Relaxed structures: In2Ga2SSe3

Sheets with different numbers of (100) layers were taken from layered In2Ga2SSe3, stacked as in the bulk. Indices refer to the conventional cell of the ordered crystal (Cm). On the hexagonal axes of the simpler crystal in which S and Se aren't told apart, (100) is of the type {0001}. Each sheet stands free in vacuum, and its atoms and in-plane lattice relaxed.

In2Ga2SSe3 (Cm), relaxed in r2SCAN+D3(BJ) (VASP):
{"group": "Cm", "cell": {"a": 16.516, "b": 3.842, "c": 6.653, "beta": 97.77}, "sites": [["Ga", "2a", 0.1663, 0, 0.0567], ["Ga", "2a", 0.1665, 0.5, 0.5555], ["In", "2a", 0.0066, 0.5, 0.4989], ["In", "2a", 0.0069, 0, 0.0044], ["S", "2a", 0.4335, 0.5, 0.3106], ["Se", "2a", 0.2343, 0.5, 0.9125], ["Se", "2a", 0.2352, 0, 0.412], ["Se", "2a", 0.4237, 0, 0.8071]]}

In2Ga2SSe3 (Cm), relaxed in PBE+D3(BJ) (GPAW):
{"group": "Cm", "cell": {"a": 16.28, "b": 3.857, "c": 6.675, "beta": 97.81}, "sites": [["Ga", "2a", 0.1674, 0, 0.0564], ["Ga", "2a", 0.1676, 0.5, 0.5546], ["In", "2a", 0.0051, 0.5, 0.499], ["In", "2a", 0.0054, 0, 0.005], ["S", "2a", 0.4301, 0.5, 0.3106], ["Se", "2a", 0.2381, 0.5, 0.9127], ["Se", "2a", 0.2393, 0, 0.4123], ["Se", "2a", 0.4201, 0, 0.807]]}

In2Ga2SSe3 (Cm), relaxed in PBE+D3 (SIESTA):
{"group": "Cm", "cell": {"a": 16.522, "b": 3.925, "c": 6.788, "beta": 97.8}, "sites": [["Ga", "2a", 0.333, 0, 0.4461], ["Ga", "2a", 0.3332, 0.5, 0.9433], ["In", "2a", 0.4939, 0.5, 0.9932], ["In", "2a", 0.4944, 0, 0.5024], ["S", "2a", 0.0686, 0, 0.6887], ["Se", "2a", 0.0772, 0.5, 0.192], ["Se", "2a", 0.2623, 0.5, 0.5882], ["Se", "2a", 0.2642, 0, 0.0883]]}

A sheet of In2Ga2SSe3 (Cm), 1 layer, relaxed in r2SCAN+D3(BJ) (VASP):
8
Lattice="6.6449 0 0 0 3.841 0 0 0 18.1521" pbc="T T F"
Se 0.004 0 6.525
Se 3.326 1.92 6.529
Ga 2.217 0 7.66
Ga 5.543 1.92 7.656
In 2.229 0 10.275
In 5.535 1.92 10.271
S 3.329 1.92 11.453
Se 0.004 0 11.645

A sheet of In2Ga2SSe3 (Cm), 1 layer, relaxed in PBE+D3(BJ) (GPAW):
8
Lattice="6.6653 0 0 0 3.8524 0 0 0 18.1521" pbc="T T F"
Se 0.005 0 6.493
Se 3.337 1.926 6.498
Ga 2.225 0 7.662
Ga 5.562 1.926 7.656
In 2.233 0 10.282
In 5.552 1.926 10.276
S 3.339 1.926 11.474
Se 0.002 0 11.671

A sheet of In2Ga2SSe3 (Cm), 1 layer, relaxed in PBE+D3 (SIESTA):
8
Lattice="6.7747 0 0 0 3.9163 0 0 0 18.1521" pbc="T T F"
Se 0.006 0 6.489
Se 3.391 1.958 6.487
Ga 5.65 1.958 7.646
Ga 2.264 0 7.651
In 2.279 0 10.29
In 5.634 1.958 10.284
S 3.393 1.958 11.491
Se 0.003 0 11.674

A sheet of In2Ga2SSe3 (Cm), 2 layers, relaxed in r2SCAN+D3(BJ) (VASP):
16
Lattice="6.6496 0 0 0 3.8428 0 0 0 26.2282" pbc="T T F"
Se 0.01 0 6.469
Se 3.33 1.921 6.466
Ga 2.226 0 7.601
Ga 5.547 1.921 7.591
In 2.242 0 10.217
In 5.537 1.921 10.203
S 3.337 1.921 11.399
Se 0.007 0 11.566
Se 2.225 0 14.667
Se 5.54 1.921 14.673
Ga 4.436 0 15.799
Ga 1.111 1.921 15.791
In 4.434 0 18.413
In 1.127 1.921 18.407
S 2.224 0 19.588
Se 5.552 1.921 19.782

A sheet of In2Ga2SSe3 (Cm), 2 layers, relaxed in PBE+D3(BJ) (GPAW):
16
Lattice="6.6699 0 0 0 3.8548 0 0 0 26.2282" pbc="T T F"
Se 0.008 0 6.486
Se 3.337 1.927 6.482
Ga 5.561 1.927 7.64
Ga 2.232 0 7.651
In 2.243 0 10.273
In 5.548 1.927 10.257
S 3.342 1.927 11.469
Se 0.001 0 11.638
Se 2.239 0 14.587
Se 5.564 1.927 14.596
Ga 1.124 1.927 15.744
Ga 4.457 0 15.754
In 4.448 0 18.371
In 1.13 1.927 18.365
S 2.232 0 19.561
Se 5.57 1.927 19.758

A sheet of In2Ga2SSe3 (Cm), 2 layers, relaxed in PBE+D3 (SIESTA):
16
Lattice="6.7829 0 0 0 3.9205 0 0 0 26.2282" pbc="T T F"
Se 0.014 0 6.435
Se 3.397 1.96 6.42
Ga 2.279 0 7.59
Ga 5.655 1.96 7.579
In 2.296 0 10.231
In 5.632 1.96 10.213
S 3.4 1.96 11.436
Se 0.005 0 11.582
Se 2.273 0 14.63
Se 5.654 1.96 14.647
Ga 4.526 0 15.795
Ga 1.142 1.96 15.784
In 4.511 0 18.429
In 1.156 1.96 18.424
S 2.265 0 19.629
Se 5.662 1.96 19.811
